CuAsTe (P-3m1)

This crystal was built from CuAsSe (P-3m1) by replacing Se by Te.

The geometry is from r2SCAN (our DFT code, 500 eV cutoff) under symmetry constraints. Values from the hybrid HSE06 (our DFT code), PBEsol (our DFT code) and the hybrid HISS+SOC (our DFT code) follow a separate relaxation.

Computing times, on virtual CPUs of a shared AMD EPYC server
Method | k-points | One run
r2SCAN (our DFT code) | 12×12×4 | 91 s on 1 CPU
r2SCAN (VASP) | 12×12×4 | not given
PBEsol (our DFT code) | 12×12×4 | 56 s on 1 CPU
r2SCAN+SOC (our DFT code) | 12×12×4 | 2.4 min on 2 CPUs
HSE06 (our DFT code) | 10×10×3 | 59 s on 6 CPUs
HISS+SOC (our DFT code) | 10×10×3 | 2.2 min on 16 CPUs
One run is the wall time to compute the 6-atom cell from scratch, at fixed geometry with those k-points, plus any analysis of its bands, orbitals and charges, which differs between methods.

HSE06 tends to make a metal's bands too wide and its moments too large, so a GGA is often nearer to measurement. HISS+SOC tends to make a metal's bands too wide and its moments too large, so a GGA is often nearer to measurement. HISS is a doubly range-separated hybrid on PBE, with exact exchange only at middle range. The density of states is a broadened average over interpolated bands, and can be 20% or more from the value at the Fermi level itself.

{"space_group": "P-3m1 (No. 164)", "abc_angstrom": [4.152, 4.152, 10.037], "angles": [90, 90, 120], "sites": [["Cu", "2d", 0.3333, 0.6667, 0.2143], ["As", "2d", 0.3333, 0.6667, 0.4471], ["Te", "2c", 0, 0, 0.1418]]}

At 0 K, r2SCAN finds no imaginary vibration at the zone centre.

Property | Method and value
Formation energy (eV/atom) | r2SCAN gives −0.019, HSE06 gives −0.035, PBEsol gives 0.042
Volume per atom (Å³) | r2SCAN gives 24.97, HSE06 gives 25.15, PBEsol gives 24.44, HISS+SOC gives 24.87
Bulk modulus (GPa) | HSE06 gives 59, PBEsol gives 66
Density of states at E_F (states/eV per atom) | r2SCAN gives 0.31, HSE06 gives 0.25, PBEsol gives 0.33, HISS+SOC gives 0.24
Shear modulus (GPa) | PBEsol gives 18
Debye temperature from elasticity (K) | PBEsol gives 198
Highest phonon at Γ (cm⁻¹) | r2SCAN gives 242, HSE06 gives 237, PBEsol gives 245

It has no band gap in r2SCAN. It has none in HSE06 or HISS+SOC either.